Relaxed structures: LaVO4

In LaVO4, one V atom in 6 was replaced by Cu or Au. All runs used one cell of 36 atoms, in which the atoms and the lattice relaxed.

LaVO4 (I41/amd), relaxed in HSEsol:
{"group": "I4_1/amd", "origin": 2, "cell": {"a": 7.4, "c": 6.467}, "sites": [["La", "4a", 0, 0.25, 0.875], ["O", "16h", 0, 0.0737, 0.2086], ["V", "4b", 0, 0.25, 0.375]]}

Cu substituting for V in LaVO4 (I41/amd), 1 in 6, spin-polarized, relaxed in HSE06:
{"group": "I-4m2", "cell": {"a": 7.482, "c": 19.574}, "sites": [["Cu", "2a", 0, 0, 0], ["La", "2b", 0, 0, 0.5], ["La", "2d", 0, 0.5, 0.75], ["La", "4e", 0, 0, 0.1677], ["La", "4f", 0, 0.5, 0.0834], ["O", "8i", 0, 0.1754, 0.389], ["O", "8i", 0, 0.1756, 0.7213], ["O", "8i", 0, 0.1787, 0.0597], ["O", "8i", 0, 0.3246, 0.1949], ["O", "8i", 0, 0.3246, 0.5281], ["O", "8i", 0, 0.3249, 0.8612], ["V", "2c", 0, 0.5, 0.25], ["V", "4e", 0, 0, 0.3338], ["V", "4f", 0, 0.5, 0.5834]]}

Cu substituting for V in LaVO4 (I41/amd), 1 in 6, spin-polarized, relaxed in PBEsol (doubtful):
{"group": "I-4m2", "cell": {"a": 7.425, "c": 19.515}, "sites": [["Cu", "2a", 0, 0, 0], ["La", "2b", 0, 0, 0.5], ["La", "2d", 0, 0.5, 0.75], ["La", "4e", 0, 0, 0.1671], ["La", "4f", 0, 0.5, 0.083], ["O", "8i", 0, 0.1776, 0.3895], ["O", "8i", 0, 0.1778, 0.7221], ["O", "8i", 0, 0.1792, 0.0606], ["O", "8i", 0, 0.3225, 0.5274], ["O", "8i", 0, 0.3229, 0.8605], ["O", "8i", 0, 0.3229, 0.194], ["V", "2c", 0, 0.5, 0.25], ["V", "4e", 0, 0, 0.3337], ["V", "4f", 0, 0.5, 0.5835]]}

Cu substituting for V in LaVO4 (I41/amd), 1 in 6, spin-polarized, relaxed in r2SCAN:
{"group": "I-4m2", "cell": {"a": 7.479, "c": 19.668}, "sites": [["Cu", "2a", 0, 0, 0], ["La", "2b", 0, 0, 0.5], ["La", "2d", 0, 0.5, 0.75], ["La", "4e", 0, 0, 0.1673], ["La", "4f", 0, 0.5, 0.0835], ["O", "8i", 0, 0.1767, 0.389], ["O", "8i", 0, 0.177, 0.7215], ["O", "8i", 0, 0.1796, 0.0597], ["O", "8i", 0, 0.3233, 0.5279], ["O", "8i", 0, 0.3233, 0.1948], ["O", "8i", 0, 0.3235, 0.8612], ["V", "2c", 0, 0.5, 0.25], ["V", "4e", 0, 0, 0.3337], ["V", "4f", 0, 0.5, 0.5834]]}

Cu substituting for V in LaVO4 (I41/amd), 1 in 6, spin-polarized, relaxed in r2SCAN+D3(BJ):
{"group": "I-4m2", "cell": {"a": 7.453, "c": 19.64}, "sites": [["Cu", "2a", 0, 0, 0], ["La", "2b", 0, 0, 0.5], ["La", "2d", 0, 0.5, 0.75], ["La", "4e", 0, 0, 0.1673], ["La", "4f", 0, 0.5, 0.0835], ["O", "8i", 0, 0.1771, 0.389], ["O", "8i", 0, 0.1775, 0.7215], ["O", "8i", 0, 0.18, 0.0596], ["O", "8i", 0, 0.3228, 0.5279], ["O", "8i", 0, 0.3228, 0.1948], ["O", "8i", 0, 0.3231, 0.8612], ["V", "2c", 0, 0.5, 0.25], ["V", "4e", 0, 0, 0.3336], ["V", "4f", 0, 0.5, 0.5834]]}

Cu substituting for V in LaVO4 (I41/amd), 1 in 6, spin-polarized, relaxed in HSEsol (doubtful):
{"group": "I-4m2", "cell": {"a": 7.387, "c": 19.458}, "sites": [["Cu", "2a", 0, 0, 0], ["La", "2b", 0, 0, 0.5], ["La", "2d", 0, 0.5, 0.75], ["La", "4e", 0, 0, 0.1677], ["La", "4f", 0, 0.5, 0.0826], ["O", "8i", 0, 0.1763, 0.0601], ["O", "8i", 0, 0.1766, 0.7214], ["O", "8i", 0, 0.1767, 0.3891], ["O", "8i", 0, 0.3238, 0.528], ["O", "8i", 0, 0.3241, 0.8609], ["O", "8i", 0, 0.3243, 0.1943], ["V", "2c", 0, 0.5, 0.25], ["V", "4e", 0, 0, 0.3339], ["V", "4f", 0, 0.5, 0.5837]]}

Au substituting for V in LaVO4 (I41/amd), 1 in 6, spin-polarized, relaxed in HSE06:
{"group": "F222", "cell": {"a": 10.496, "b": 10.6, "c": 19.77}, "sites": [["Au", "4a", 0, 0, 0], ["La", "4b", 0, 0, 0.5], ["La", "4d", 0.25, 0.25, 0.75], ["La", "8g", 0, 0, 0.1712], ["La", "8h", 0.25, 0.25, 0.0835], ["O", "16k", 0.0525, 0.1184, 0.0673], ["O", "16k", 0.0865, 0.0892, 0.7194], ["O", "16k", 0.0912, 0.085, 0.3898], ["O", "16k", 0.163, 0.1621, 0.1951], ["O", "16k", 0.1653, 0.1613, 0.8599], ["O", "16k", 0.1663, 0.1593, 0.5285], ["V", "4c", 0.25, 0.25, 0.25], ["V", "8g", 0, 0, 0.3353], ["V", "8h", 0.25, 0.25, 0.5844]]}

Au substituting for V in LaVO4 (I41/amd), 1 in 6, spin-polarized, relaxed in PBEsol:
{"group": "F222", "cell": {"a": 10.404, "b": 10.572, "c": 19.701}, "sites": [["Au", "4b", 0, 0, 0.5], ["La", "4a", 0, 0, 0], ["La", "4c", 0.25, 0.25, 0.25], ["La", "8g", 0, 0, 0.3291], ["La", "8h", 0.25, 0.25, 0.5833], ["O", "16k", 0.0517, 0.1205, 0.568], ["O", "16k", 0.0875, 0.0902, 0.2201], ["O", "16k", 0.0928, 0.0853, 0.8905], ["O", "16k", 0.1621, 0.1613, 0.6943], ["O", "16k", 0.1641, 0.1605, 0.3592], ["O", "16k", 0.1651, 0.1585, 0.0278], ["V", "4d", 0.25, 0.25, 0.75], ["V", "8g", 0, 0, 0.1647], ["V", "8h", 0.25, 0.25, 0.0844]]}

Au substituting for V in LaVO4 (I41/amd), 1 in 6, spin-polarized, relaxed in r2SCAN:
{"group": "F222", "cell": {"a": 10.486, "b": 10.598, "c": 19.871}, "sites": [["Au", "4b", 0, 0, 0.5], ["La", "4a", 0, 0, 0], ["La", "4c", 0.25, 0.25, 0.25], ["La", "8g", 0, 0, 0.329], ["La", "8h", 0.25, 0.25, 0.5834], ["O", "16k", 0.0513, 0.1204, 0.5674], ["O", "16k", 0.0869, 0.0902, 0.2195], ["O", "16k", 0.0922, 0.0853, 0.8899], ["O", "16k", 0.1624, 0.1615, 0.6949], ["O", "16k", 0.1649, 0.1604, 0.3597], ["O", "16k", 0.1657, 0.1586, 0.0284], ["V", "4d", 0.25, 0.25, 0.75], ["V", "8g", 0, 0, 0.1648], ["V", "8h", 0.25, 0.25, 0.0844]]}

Au substituting for V in LaVO4 (I41/amd), 1 in 6, spin-polarized, relaxed in r2SCAN+D3(BJ):
{"group": "F222", "cell": {"a": 10.462, "b": 10.54, "c": 19.841}, "sites": [["Au", "4a", 0, 0, 0], ["La", "4b", 0, 0, 0.5], ["La", "4d", 0.25, 0.25, 0.75], ["La", "8g", 0, 0, 0.1709], ["La", "8h", 0.25, 0.25, 0.0833], ["O", "16k", 0.0505, 0.1215, 0.0673], ["O", "16k", 0.0868, 0.0908, 0.7195], ["O", "16k", 0.0926, 0.0853, 0.3899], ["O", "16k", 0.1624, 0.1611, 0.1949], ["O", "16k", 0.165, 0.1598, 0.8597], ["O", "16k", 0.1657, 0.1582, 0.5284], ["V", "4c", 0.25, 0.25, 0.25], ["V", "8g", 0, 0, 0.3352], ["V", "8h", 0.25, 0.25, 0.5844]]}

Au substituting for V in LaVO4 (I41/amd), 1 in 6, spin-polarized, relaxed in HSEsol:
{"group": "F222", "cell": {"a": 10.387, "b": 10.511, "c": 19.634}, "sites": [["Au", "4b", 0, 0, 0.5], ["La", "4a", 0, 0, 0], ["La", "4c", 0.25, 0.25, 0.25], ["La", "8g", 0, 0, 0.3289], ["La", "8h", 0.25, 0.25, 0.5833], ["O", "16k", 0.0515, 0.1193, 0.5672], ["O", "16k", 0.0868, 0.0896, 0.2195], ["O", "16k", 0.0918, 0.0851, 0.8901], ["O", "16k", 0.1626, 0.1618, 0.6948], ["O", "16k", 0.1649, 0.161, 0.3596], ["O", "16k", 0.166, 0.159, 0.0283], ["V", "4d", 0.25, 0.25, 0.75], ["V", "8g", 0, 0, 0.1647], ["V", "8h", 0.25, 0.25, 0.0845]]}
